Relaxed structures: Sc4AuCu2Ga

In Sc4AuCu2Ga, every Sc atom was replaced by Mg, Lu or Hf. Each began in the structure of Sc4AuCu2Ga, and the atoms and the lattice relaxed within its symmetry.

Sc4AuCu2Ga (R-3m), relaxed in PBEsol (our DFT code):
{"group": "R-3m", "cell": {"a": 4.631, "c": 22.755}, "sites": [["Au", "3a", 0, 0, 0], ["Cu", "6c", 0, 0, 0.2463], ["Ga", "3b", 0, 0, 0.5], ["Sc", "6c", 0, 0, 0.1252], ["Sc", "6c", 0, 0, 0.3753]]}

Sc4AuCu2Ga (R-3m), relaxed in SOGGA (VASP):
{"group": "R-3m", "cell": {"a": 4.626, "c": 22.711}, "sites": [["Au", "3a", 0, 0, 0], ["Cu", "6c", 0, 0, 0.2468], ["Ga", "3b", 0, 0, 0.5], ["Sc", "6c", 0, 0, 0.1252], ["Sc", "6c", 0, 0, 0.3752]]}

Sc4AuCu2Ga (R-3m), relaxed in r2SCAN+SOC (our DFT code):
{"group": "R-3m", "cell": {"a": 4.667, "c": 22.914}, "sites": [["Au", "3a", 0, 0, 0], ["Cu", "6c", 0, 0, 0.246], ["Ga", "3b", 0, 0, 0.5], ["Sc", "6c", 0, 0, 0.1247], ["Sc", "6c", 0, 0, 0.3749]]}

Sc4AuCu2Ga (R-3m), relaxed in HSE06 (our DFT code):
{"group": "R-3m", "cell": {"a": 4.698, "c": 23.038}, "sites": [["Au", "3a", 0, 0, 0], ["Cu", "6c", 0, 0, 0.248], ["Ga", "3b", 0, 0, 0.5], ["Sc", "6c", 0, 0, 0.1248], ["Sc", "6c", 0, 0, 0.3748]]}

Sc4AuCu2Ga (R-3m), relaxed in HSEsol (our DFT code):
{"group": "R-3m", "cell": {"a": 4.65, "c": 22.797}, "sites": [["Au", "3a", 0, 0, 0], ["Cu", "6c", 0, 0, 0.2479], ["Ga", "3b", 0, 0, 0.5], ["Sc", "6c", 0, 0, 0.1249], ["Sc", "6c", 0, 0, 0.3749]]}

Mg4AuCu2Ga (R-3m), relaxed in PBEsol (our DFT code):
{"group": "R-3m", "cell": {"a": 4.525, "c": 22.169}, "sites": [["Au", "3a", 0, 0, 0], ["Cu", "6c", 0, 0, 0.2485], ["Ga", "3b", 0, 0, 0.5], ["Mg", "6c", 0, 0, 0.1232], ["Mg", "6c", 0, 0, 0.3733]]}

Mg4AuCu2Ga (R-3m), relaxed in SOGGA (VASP):
{"group": "R-3m", "cell": {"a": 4.513, "c": 22.11}, "sites": [["Au", "3a", 0, 0, 0], ["Cu", "6c", 0, 0, 0.2488], ["Ga", "3b", 0, 0, 0.5], ["Mg", "6c", 0, 0, 0.1233], ["Mg", "6c", 0, 0, 0.3734]]}

Mg4AuCu2Ga (R-3m), relaxed in r2SCAN+SOC (our DFT code):
{"group": "R-3m", "cell": {"a": 4.531, "c": 22.197}, "sites": [["Au", "3a", 0, 0, 0], ["Cu", "6c", 0, 0, 0.2484], ["Ga", "3b", 0, 0, 0.5], ["Mg", "6c", 0, 0, 0.1232], ["Mg", "6c", 0, 0, 0.3732]]}

Mg4AuCu2Ga (R-3m), relaxed in HSEsol (our DFT code):
{"group": "R-3m", "cell": {"a": 4.527, "c": 22.204}, "sites": [["Au", "3a", 0, 0, 0], ["Cu", "6c", 0, 0, 0.2489], ["Ga", "3b", 0, 0, 0.5], ["Mg", "6c", 0, 0, 0.1233], ["Mg", "6c", 0, 0, 0.3735]]}

Lu4AuCu2Ga (R-3m), relaxed in PBEsol (our DFT code):
{"group": "R-3m", "cell": {"a": 4.808, "c": 23.679}, "sites": [["Au", "3a", 0, 0, 0], ["Cu", "6c", 0, 0, 0.246], ["Ga", "3b", 0, 0, 0.5], ["Lu", "6c", 0, 0, 0.1247], ["Lu", "6c", 0, 0, 0.3749]]}

Lu4AuCu2Ga (R-3m), relaxed in SOGGA (VASP):
{"group": "R-3m", "cell": {"a": 4.803, "c": 23.636}, "sites": [["Au", "3a", 0, 0, 0], ["Cu", "6c", 0, 0, 0.2463], ["Ga", "3b", 0, 0, 0.5], ["Lu", "6c", 0, 0, 0.1247], ["Lu", "6c", 0, 0, 0.3748]]}

Lu4AuCu2Ga (R-3m), relaxed in r2SCAN+SOC (our DFT code):
{"group": "R-3m", "cell": {"a": 4.841, "c": 23.801}, "sites": [["Au", "3a", 0, 0, 0], ["Cu", "6c", 0, 0, 0.2462], ["Ga", "3b", 0, 0, 0.5], ["Lu", "6c", 0, 0, 0.1245], ["Lu", "6c", 0, 0, 0.3746]]}

Lu4AuCu2Ga (R-3m), relaxed in HSEsol (our DFT code):
{"group": "R-3m", "cell": {"a": 4.852, "c": 23.802}, "sites": [["Au", "3a", 0, 0, 0], ["Cu", "6c", 0, 0, 0.2473], ["Ga", "3b", 0, 0, 0.5], ["Lu", "6c", 0, 0, 0.1246], ["Lu", "6c", 0, 0, 0.3745]]}

Hf4AuCu2Ga (R-3m), relaxed in PBEsol (our DFT code) (doubtful: two programs disagree under PBEsol):
{"group": "R-3m", "cell": {"a": 4.619, "c": 22.619}, "sites": [["Au", "3a", 0, 0, 0], ["Cu", "6c", 0, 0, 0.2506], ["Ga", "3b", 0, 0, 0.5], ["Hf", "6c", 0, 0, 0.1266], ["Hf", "6c", 0, 0, 0.377]]}

Hf4AuCu2Ga (R-3m), relaxed in SOGGA (VASP):
{"group": "R-3m", "cell": {"a": 4.603, "c": 22.535}, "sites": [["Au", "3a", 0, 0, 0], ["Cu", "6c", 0, 0, 0.2504], ["Ga", "3b", 0, 0, 0.5], ["Hf", "6c", 0, 0, 0.1264], ["Hf", "6c", 0, 0, 0.3768]]}

Hf4AuCu2Ga (R-3m), relaxed in r2SCAN+SOC (our DFT code):
{"group": "R-3m", "cell": {"a": 4.642, "c": 22.765}, "sites": [["Au", "3a", 0, 0, 0], ["Cu", "6c", 0, 0, 0.2494], ["Ga", "3b", 0, 0, 0.5], ["Hf", "6c", 0, 0, 0.1263], ["Hf", "6c", 0, 0, 0.3767]]}

Hf4AuCu2Ga (R-3m), relaxed in HSE06 (our DFT code):
{"group": "R-3m", "cell": {"a": 4.67, "c": 22.919}, "sites": [["Au", "3a", 0, 0, 0], ["Cu", "6c", 0, 0, 0.2507], ["Ga", "3b", 0, 0, 0.5], ["Hf", "6c", 0, 0, 0.1266], ["Hf", "6c", 0, 0, 0.3771]]}

Hf4AuCu2Ga (R-3m), relaxed in HSEsol (our DFT code):
{"group": "R-3m", "cell": {"a": 4.626, "c": 22.702}, "sites": [["Au", "3a", 0, 0, 0], ["Cu", "6c", 0, 0, 0.2509], ["Ga", "3b", 0, 0, 0.5], ["Hf", "6c", 0, 0, 0.1267], ["Hf", "6c", 0, 0, 0.3772]]}

Lu4AuCu2Ga (R-3m), held on the lattice of Sc4AuCu2Ga, relaxed in r2SCAN (our DFT code):
{"group": "R-3m", "cell": {"a": 4.671, "c": 22.937}, "sites": [["Au", "3a", 0, 0, 0], ["Cu", "6c", 0, 0, 0.247], ["Ga", "3b", 0, 0, 0.5], ["Lu", "6c", 0, 0, 0.1254], ["Lu", "6c", 0, 0, 0.3754]]}

Lu4AuCu2Ga (R-3m), held on the lattice of Sc4AuCu2Ga, relaxed in PBEsol (our DFT code):
{"group": "R-3m", "cell": {"a": 4.631, "c": 22.755}, "sites": [["Au", "3a", 0, 0, 0], ["Cu", "6c", 0, 0, 0.2466], ["Ga", "3b", 0, 0, 0.5], ["Lu", "6c", 0, 0, 0.1254], ["Lu", "6c", 0, 0, 0.3755]]}

Lu4AuCu2Ga (R-3m), held on the lattice of Sc4AuCu2Ga, relaxed in SOGGA (VASP):
{"group": "R-3m", "cell": {"a": 4.626, "c": 22.712}, "sites": [["Au", "3a", 0, 0, 0], ["Cu", "6c", 0, 0, 0.2469], ["Ga", "3b", 0, 0, 0.5], ["Lu", "6c", 0, 0, 0.1254], ["Lu", "6c", 0, 0, 0.3755]]}

Lu4AuCu2Ga (R-3m), held on the lattice of Sc4AuCu2Ga, relaxed in r2SCAN+SOC (our DFT code):
{"group": "R-3m", "cell": {"a": 4.667, "c": 22.914}, "sites": [["Au", "3a", 0, 0, 0], ["Cu", "6c", 0, 0, 0.2467], ["Ga", "3b", 0, 0, 0.5], ["Lu", "6c", 0, 0, 0.1252], ["Lu", "6c", 0, 0, 0.3753]]}

Lu4AuCu2Ga (R-3m), held on the lattice of Sc4AuCu2Ga, relaxed in HSEsol (our DFT code):
{"group": "R-3m", "cell": {"a": 4.649, "c": 22.803}, "sites": [["Au", "3a", 0, 0, 0], ["Cu", "6c", 0, 0, 0.2475], ["Ga", "3b", 0, 0, 0.5], ["Lu", "6c", 0, 0, 0.1253], ["Lu", "6c", 0, 0, 0.3753]]}
